Computed properties of Li2PbF6 (P-31m)

The starting structure is a calculated one, made by putting other elements into a structure from the Materials Project or the Crystallography Open Database and relaxing it with the learned potential PET-OMat.

Method
The geometry is from PBEsol (our DFT code, 420 eV cutoff) under symmetry constraints. Single-point runs followed with the hybrid HSE06 (our DFT code). Values from the machine-learned potential PET-MAD-S 1.6 follow a separate relaxation.

Computing times, on virtual CPUs of a shared Intel Xeon server
Method | k-points | One run
PBEsol (our DFT code) | 6×6×6 | 26 s on 1 CPU
r2SCAN (VASP) | 6×6×6 | not given
HISS (our DFT code) | 4×4×3 | 42 s on 1 CPU
HSE06 (our DFT code) | 4×4×3 | 48 s on 1 CPU
PET-MAD-S 1.6 | n/a | under 1 s on 1 CPU
One run is the wall time to compute the 9-atom cell from scratch, at fixed geometry with those k-points, plus any analysis of its bands, orbitals and charges, which differs between methods.

Spin-orbit coupling is left out of the properties listed below, though the crystal holds Pb.

Structure
The crystal is trigonal, P-31m (No. 162), with a = 5.041 Å, c = 4.675 Å. Its sites are Li 2c (1/3, 2/3, 0); F 6k (0, 0.3370, 0.239); Pb 1b (0, 0, 1/2). Li has 6 F at 2.01 Å; Pb has 6 F at 2.09 Å.

Properties
Property | PBEsol | HSE06 | PET-MAD-S 1.6
Band gap (eV) | 3.13 | 5.28 | n/a
Formation energy (eV/atom) | −2.424 | n/a | −2.651
Volume per atom (Å³) | 11.43 | n/a | 11.30
Bulk modulus (GPa) | 56 | n/a | 61
Harmonic-mean electron mass (m_e) | 0.838 | n/a | n/a
Shear modulus (GPa) | 32 | n/a | 37

In PBEsol the gap is indirect; the valence edge is mainly F p; the conduction edge is mainly F p and Pb s.

Experiment
The measured lattice constant a is 5.01067 Å at 293 K (Bandemehr et al., 2018), while PBEsol gives 5.041 Å. The measured lattice constant c is 4.6634 Å at 293 K (Bandemehr et al., 2018), while PBEsol gives 4.675 Å. The measured volume per atom is 11.27 Å³ at 293 K (Bandemehr et al., 2018), while PBEsol gives 11.43 Å³.

Stability
At 0 K, PBEsol finds no imaginary vibration at the zone centre.